Relaxed structures: Ag3Te

Films of Ag3Te with (100) faces were cut to different thicknesses. Each has the bulk's composition, and bare surfaces. The in-plane lattice was held at the bulk's, and all atoms relaxed.

Ag3Te (I4/mmm), relaxed in r2SCAN:
{"group": "I4/mmm", "cell": {"a": 4.334, "c": 17.732}, "sites": [["Ag", "4c", 0, 0.5, 0], ["Ag", "4d", 0, 0.5, 0.25], ["Ag", "4e", 0, 0, 0.1048], ["Te", "4e", 0, 0, 0.3623]]}

Ag3Te (I4/mmm), relaxed in PBEsol:
{"group": "I4/mmm", "cell": {"a": 4.261, "c": 16.986}, "sites": [["Ag", "4c", 0, 0.5, 0], ["Ag", "4d", 0, 0.5, 0.25], ["Ag", "4e", 0, 0, 0.1179], ["Te", "4e", 0, 0, 0.3703]]}

The (100) surface of Ag3Te (I4/mmm), 4.3 Å film, relaxed in r2SCAN:
16
Lattice="17.7328 0 0 0 4.3342 0 0 0 15.1306" pbc="T T F"
Ag 0 0 5.852
Te 2.812 2.167 6.017
Te 14.921 2.167 6.017
Ag 4.575 0 6.683
Ag 13.158 0 6.683
Ag 7.042 2.167 7.32
Ag 10.69 2.167 7.32
Ag 8.866 0 7.421
Ag 0 2.167 7.71
Ag 1.824 0 7.81
Ag 15.909 0 7.81
Ag 4.292 2.167 8.448
Ag 13.441 2.167 8.448
Te 6.055 0 9.113
Te 11.678 0 9.113
Ag 8.866 2.167 9.279

The (100) surface of Ag3Te (I4/mmm), 4.3 Å film, relaxed in PBEsol:
16
Lattice="16.9869 0 0 0 4.2605 0 0 0 15.1306" pbc="T T F"
Ag 0 0 5.992
Te 2.683 2.13 6.026
Te 14.304 2.13 6.026
Ag 4.489 0 6.646
Ag 12.498 0 6.646
Ag 6.633 2.13 7.209
Ag 10.354 2.13 7.209
Ag 8.493 0 7.321
Ag 0 2.13 7.81
Ag 1.86 0 7.921
Ag 15.126 0 7.921
Ag 4.004 2.13 8.485
Ag 12.983 2.13 8.485
Te 5.81 0 9.104
Te 11.177 0 9.104
Ag 8.493 2.13 9.139

The (100) surface of Ag3Te (I4/mmm), 6.4 Å film, relaxed in r2SCAN:
24
Lattice="17.7328 0 0 0 4.3342 0 0 0 17.2611" pbc="T T F"
Te 2.338 2.167 6.034
Te 15.395 2.167 6.034
Ag 0 0 6.516
Ag 8.866 0 6.744
Ag 3.972 0 6.754
Ag 13.761 0 6.754
Ag 6.971 2.167 6.754
Ag 10.762 2.167 6.754
Ag 1.722 0 8.631
Te 6.057 0 8.631
Te 11.676 0 8.631
Ag 16.011 0 8.631
Ag 0 2.167 8.631
Ag 3.556 2.167 8.631
Ag 8.866 2.167 8.631
Ag 14.177 2.167 8.631
Ag 3.972 0 10.507
Ag 8.866 0 10.517
Ag 13.761 0 10.507
Ag 6.971 2.167 10.507
Ag 10.762 2.167 10.507
Ag 0 0 10.745
Te 2.338 2.167 11.227
Te 15.395 2.167 11.227

The (100) surface of Ag3Te (I4/mmm), 6.4 Å film, relaxed in PBEsol:
24
Lattice="16.9869 0 0 0 4.2605 0 0 0 17.2611" pbc="T T F"
Te 2.196 2.13 6.237
Te 14.791 2.13 6.237
Ag 0 0 6.653
Ag 4.043 0 6.672
Ag 8.493 0 6.675
Ag 12.944 0 6.672
Ag 6.573 2.13 6.668
Ag 10.414 2.13 6.668
Ag 1.913 0 8.631
Te 6.03 0 8.631
Te 10.957 0 8.631
Ag 15.074 0 8.631
Ag 0 2.13 8.631
Ag 3.873 2.13 8.631
Ag 8.493 2.13 8.631
Ag 13.113 2.13 8.631
Ag 0 0 10.608
Ag 4.043 0 10.589
Ag 8.493 0 10.586
Ag 12.944 0 10.589
Ag 6.573 2.13 10.594
Ag 10.414 2.13 10.594
Te 2.196 2.13 11.024
Te 14.791 2.13 11.024

The (100) surface of Ag3Te (I4/mmm), 8.5 Å film, relaxed in r2SCAN:
32
Lattice="17.7328 0 0 0 4.3342 0 0 0 19.3917" pbc="T T F"
Ag 0 0 5.975
Te 3.807 2.167 5.962
Te 13.926 2.167 5.962
Ag 8.866 0 6.474
Ag 5.434 0 6.835
Ag 12.299 0 6.835
Ag 2.369 0 7.377
Ag 15.364 0 7.377
Ag 7.425 2.167 7.369
Ag 10.307 2.167 7.369
Ag 0 2.167 7.586
Ag 4.638 2.167 8.689
Ag 13.095 2.167 8.689
Ag 0 0 9.313
Te 6.768 0 9.394
Te 10.965 0 9.394
Te 2.099 2.167 9.998
Te 15.634 2.167 9.998
Ag 8.866 2.167 10.078
Ag 4.229 0 10.703
Ag 13.504 0 10.703
Ag 8.866 0 11.805
Ag 1.441 0 12.023
Ag 16.292 0 12.023
Ag 6.497 2.167 12.015
Ag 11.236 2.167 12.015
Ag 3.433 2.167 12.557
Ag 14.3 2.167 12.557
Ag 0 2.167 12.917
Te 5.06 0 13.43
Te 12.673 0 13.43
Ag 8.866 2.167 13.416

The (100) surface of Ag3Te (I4/mmm), 8.5 Å film, relaxed in PBEsol:
32
Lattice="16.9869 0 0 0 4.2605 0 0 0 19.3917" pbc="T T F"
Ag 0 0 6.02
Te 3.55 2.13 6.009
Te 13.437 2.13 6.009
Ag 8.493 0 6.431
Ag 5.191 0 6.8
Ag 11.796 0 6.8
Ag 7.054 2.13 7.322
Ag 9.932 2.13 7.322
Ag 2.273 0 7.552
Ag 14.714 0 7.552
Ag 0 2.13 7.644
Ag 4.425 2.13 8.701
Ag 12.562 2.13 8.701
Te 6.522 0 9.342
Te 10.465 0 9.342
Ag 0 0 9.418
Te 1.971 2.13 10.049
Ag 8.493 2.13 9.974
Te 15.016 2.13 10.049
Ag 4.069 0 10.69
Ag 12.918 0 10.69
Ag 8.493 0 11.747
Ag 6.22 2.13 11.839
Ag 10.767 2.13 11.839
Ag 1.439 0 12.069
Ag 15.548 0 12.069
Ag 3.303 2.13 12.591
Ag 13.684 2.13 12.591
Ag 0 2.13 12.961
Te 4.943 0 13.382
Te 12.043 0 13.382
Ag 8.493 2.13 13.372

The (100) surface of Ag3Te (I4/mmm), 10.7 Å film, relaxed in r2SCAN:
40
Lattice="17.7328 0 0 0 4.3342 0 0 0 21.5223" pbc="T T F"
Te 2.204 2.167 6.032
Te 15.529 2.167 6.032
Ag 0 0 6.417
Ag 3.884 0 6.624
Ag 13.849 0 6.624
Ag 7.265 2.167 6.883
Ag 10.468 2.167 6.883
Ag 8.866 0 7.121
Ag 0 2.167 8.27
Te 6.049 0 8.425
Te 11.684 0 8.425
Ag 3.972 2.167 8.49
Ag 13.761 2.167 8.49
Ag 1.786 0 8.592
Ag 15.947 0 8.592
Ag 8.866 2.167 9.151
Ag 0 0 10.761
Ag 4.263 0 10.761
Ag 8.866 0 10.761
Ag 13.47 0 10.761
Te 2.228 2.167 10.761
Ag 6.508 2.167 10.761
Ag 11.225 2.167 10.761
Te 15.505 2.167 10.761
Ag 8.866 2.167 12.371
Ag 1.786 0 12.931
Ag 15.947 0 12.931
Ag 3.972 2.167 13.032
Ag 13.761 2.167 13.032
Te 6.049 0 13.097
Te 11.684 0 13.097
Ag 0 2.167 13.253
Ag 8.866 0 14.402
Ag 7.265 2.167 14.639
Ag 10.468 2.167 14.639
Ag 3.884 0 14.898
Ag 13.849 0 14.898
Ag 0 0 15.106
Te 2.204 2.167 15.49
Te 15.529 2.167 15.49

The (100) surface of Ag3Te (I4/mmm), 10.7 Å film, relaxed in PBEsol:
40
Lattice="16.9869 0 0 0 4.2605 0 0 0 21.5223" pbc="T T F"
Te 2.184 2.13 6.298
Te 14.803 2.13 6.298
Ag 0 0 6.632
Ag 8.493 0 6.64
Ag 4.036 0 6.69
Ag 12.951 0 6.69
Ag 6.786 2.13 6.657
Ag 10.201 2.13 6.657
Te 6.135 0 8.535
Te 10.852 0 8.535
Ag 0 2.13 8.519
Ag 1.939 0 8.641
Ag 15.048 0 8.641
Ag 4.084 2.13 8.616
Ag 12.903 2.13 8.616
Ag 8.493 2.13 8.908
Ag 0 0 10.761
Ag 4.195 0 10.761
Ag 8.493 0 10.761
Ag 12.792 0 10.761
Te 2.147 2.13 10.761
Ag 6.347 2.13 10.761
Ag 10.64 2.13 10.761
Te 14.84 2.13 10.761
Ag 8.493 2.13 12.614
Ag 1.939 0 12.882
Ag 15.048 0 12.882
Ag 4.084 2.13 12.906
Ag 12.903 2.13 12.906
Te 6.135 0 12.988
Te 10.852 0 12.988
Ag 0 2.13 13.003
Ag 4.036 0 14.832
Ag 12.951 0 14.832
Ag 0 0 14.89
Ag 8.493 0 14.882
Ag 6.786 2.13 14.866
Ag 10.201 2.13 14.866
Te 2.184 2.13 15.224
Te 14.803 2.13 15.224
